Au2WS4 (P-42m)

The starting structure is that of Cu2WS4 (P-42m), with Cu replaced by Au.

The geometry is from PBE+D3(BJ) (VASP, 450 eV cutoff) under symmetry constraints. Single-point runs followed with the hybrid HSE06@PBE (GPAW) and LDA (GPAW). Values from the machine-learned potential MACE-MPA-0+D3(BJ) follow a separate relaxation.

Computing times, on virtual CPUs of a shared server
Method | k-points | One run
PBE+D3(BJ) (VASP) | 4×4×5 | not given
LDA (GPAW) | 4×4×5 | 49 s on 2 CPUs
HSE06@PBE (GPAW) | 2×2×3 | 52 s on 2 CPUs
MACE-MPA-0+D3(BJ) | n/a | under 1 s on 1 CPU
One run is the wall time to compute the 7-atom cell from scratch, at fixed geometry with those k-points, plus any analysis of its bands, orbitals and charges, which differs between methods.

Spin-orbit coupling is left out of the properties listed below, though the crystal holds W. The formation energy's elemental references include the S8 molecule. In LDA, the conduction edge lies off the points of symmetry and was only roughly located, which at times puts the electron mass 10% or more off.

Property | Method and value
Band gap (eV) | PBE+D3(BJ) gives 0.73, HSE06@PBE gives 1.30, LDA gives 0.66
Formation energy (eV/atom) | PBE+D3(BJ) gives −0.214, MACE-MPA-0+D3(BJ) gives −0.228
Volume per atom (Å³) | PBE+D3(BJ) gives 24.01, MACE-MPA-0+D3(BJ) gives 22.38
Bulk modulus (GPa) | PBE+D3(BJ) gives 30, MACE-MPA-0+D3(BJ) gives 33
Harmonic-mean electron mass (m_e) | LDA gives 0.514
Harmonic-mean hole mass (m_e) | PBE+D3(BJ) gives 0.69, LDA gives 0.66

In PBE+D3(BJ) the gap is indirect; the valence edge is mainly S p and Au d; the conduction edge is mainly W d and S p.

At 0 K, PBE+D3(BJ) finds no imaginary vibration at the zone centre, though MACE-MPA-0+D3(BJ) finds a vibration that is very soft or unstable.

The crystal is tetragonal (P-42m). Its primitive cell in POSCAR format:
Au2WS4
1.0
5.7125 0 0
0 5.7125 0
0 0 5.1501
S W Au
4 1 2
Direct
0.22 0.78 0.2744
0.78 0.78 0.7256
0.22 0.22 0.7256
0.78 0.22 0.2744
0 0 0
0 0.5 0
0.5 0 0